Computed properties of Ti2NbCN2 (I4mm)

Ti2NbCN2 was derived from Hf2NbCN2 (I4mm; itself made from HfN by substitution) by replacing Hf by Ti.

The geometry is from PBEsol (VASP, 520 eV cutoff) under symmetry constraints. Values from the machine-learned potential PET-OMat-S follow a separate relaxation.

Computing times, on virtual CPUs of a shared server
Method | k-points | One run
PBEsol (VASP) | 11×11×11 | 3.5 min on 1 CPU
r2SCAN (VASP) | 11×11×11 | 3.8 min on 2 CPUs
PET-OMat-S | n/a | under 1 s on 1 CPU
One run is the wall time to compute the 6-atom cell from scratch, at fixed geometry with those k-points, plus any analysis of its bands, orbitals and charges, which differs between methods.

The formation energy's elemental references include diamond-cubic C. The plasma energy is the unscreened one, from the bands' slopes on the Fermi surface, which was sampled on a fine grid of its own, and not on the k-mesh. It is not the plasmon's energy, which is shifted by transitions between bands. Among metals that have been measured, Drude fits to optical data mostly come within 10% of such values for simple and noble metals. They are up to about 40% lower for transition metals and their compounds, and lower still for strongly correlated ones. The mean over directions is a root mean square, and can be far from the value in any one direction: here the values in the basal plane and along c differ by a factor of up to 1.9. The product ρλ of resistivity and mean free path follows from the Fermi surface alone, which was sampled on a fine grid of its own, and not on the k-mesh. It assumes one mean free path λ for all electrons, and gives neither ρ nor λ by itself. The smaller it is, the less resistivity a thin film's or wire's surfaces add. As a guide to real films it is rough: among metals that have been measured, fits to resistivity against thickness match it for some, and are larger for most, at times tenfold. The mean over directions is a harmonic one, and can be far from the value in any one direction: here the values in the basal plane and along c differ by a factor of up to 2.7.

data_Ti2NbCN2
_symmetry_space_group_name_H-M 'I4mm'
_symmetry_Int_Tables_number 107
_cell_length_a 3.037
_cell_length_b 3.037
_cell_length_c 12.931
_cell_angle_alpha 90
_cell_angle_beta 90
_cell_angle_gamma 90
loop_
_atom_site_label
_atom_site_fract_x
_atom_site_fract_y
_atom_site_fract_z
C1 0 0 0.5023
N1 0 0 0.1656
N2 0 0 0.8321
Nb1 0 0 0.3377
Ti1 0 0 0.0017
Ti2 0 0 0.6606

At 0 K, PET-OMat-S finds no imaginary vibration in a supercell of 24 atoms.

Property | Method and value
Formation energy (eV/atom) | PBEsol gives −1.429, PET-OMat-S gives −1.253
Volume per atom (Å³) | PBEsol gives 9.94, PET-OMat-S gives 10.36
Drude plasma energy (mean over directions), in eV | PBEsol gives 6.86
Resistivity times mean free path, ρλ (mean over directions), in 10⁻¹⁶ Ω m² | PBEsol gives 7.93

It has no band gap in PBEsol, and the states at the Fermi level are mainly Ti d and Nb d.